Relaxed structures: La2Zr2O7

In La2Zr2O7, every La atom was replaced by Al, Sc or Lu. Each began in the structure of La2Zr2O7, and the atoms and the lattice relaxed within its symmetry.

Al2Zr2O7 (Fd-3m), unstable to distortion according to a learned potential, relaxed in PBEsol:
{"group": "Fd-3m", "origin": 2, "cell": {"a": 9.869}, "sites": [["Al", "16c", 0, 0, 0], ["O", "8a", 0.125, 0.125, 0.125], ["O", "48f", 0.1117, 0.375, 0.875], ["Zr", "16d", 0, 0, 0.5]]}

Al2Zr2O7 (Fd-3m), unstable to distortion according to a learned potential, relaxed in r2SCAN:
{"group": "Fd-3m", "origin": 2, "cell": {"a": 9.9}, "sites": [["Al", "16c", 0, 0, 0], ["O", "8a", 0.125, 0.125, 0.125], ["O", "48f", 0.1106, 0.375, 0.875], ["Zr", "16d", 0, 0, 0.5]]}

Sc2Zr2O7 (Fd-3m), unstable to distortion according to a learned potential, relaxed in HSE06:
{"group": "Fd-3m", "origin": 2, "cell": {"a": 10.182}, "sites": [["O", "8a", 0.125, 0.125, 0.125], ["O", "48f", 0.0979, 0.375, 0.875], ["Sc", "16c", 0, 0, 0], ["Zr", "16d", 0, 0, 0.5]]}

Lu2Zr2O7 (Fd-3m), relaxed in HSE06:
{"group": "Fd-3m", "origin": 2, "cell": {"a": 10.398}, "sites": [["Lu", "16c", 0, 0, 0], ["O", "8a", 0.125, 0.125, 0.125], ["O", "48f", 0.0916, 0.375, 0.875], ["Zr", "16d", 0, 0, 0.5]]}

Lu2Zr2O7 (Fd-3m), held on the lattice of La2Zr2O7, relaxed in HSE06:
{"group": "Fd-3m", "origin": 2, "cell": {"a": 10.783}, "sites": [["Lu", "16c", 0, 0, 0], ["O", "8a", 0.125, 0.125, 0.125], ["O", "48f", 0.0867, 0.375, 0.875], ["Zr", "16d", 0, 0, 0.5]]}

Lu2Zr2O7 (Fd-3m), held on the lattice of La2Zr2O7, relaxed in PBEsol:
{"group": "Fd-3m", "origin": 2, "cell": {"a": 10.737}, "sites": [["Lu", "16c", 0, 0, 0], ["O", "8a", 0.125, 0.125, 0.125], ["O", "48f", 0.0885, 0.375, 0.875], ["Zr", "16d", 0, 0, 0.5]]}

Lu2Zr2O7 (Fd-3m), held on the lattice of La2Zr2O7, relaxed in r2SCAN:
{"group": "Fd-3m", "origin": 2, "cell": {"a": 10.814}, "sites": [["Lu", "16c", 0, 0, 0], ["O", "8a", 0.125, 0.125, 0.125], ["O", "48f", 0.0876, 0.375, 0.875], ["Zr", "16d", 0, 0, 0.5]]}
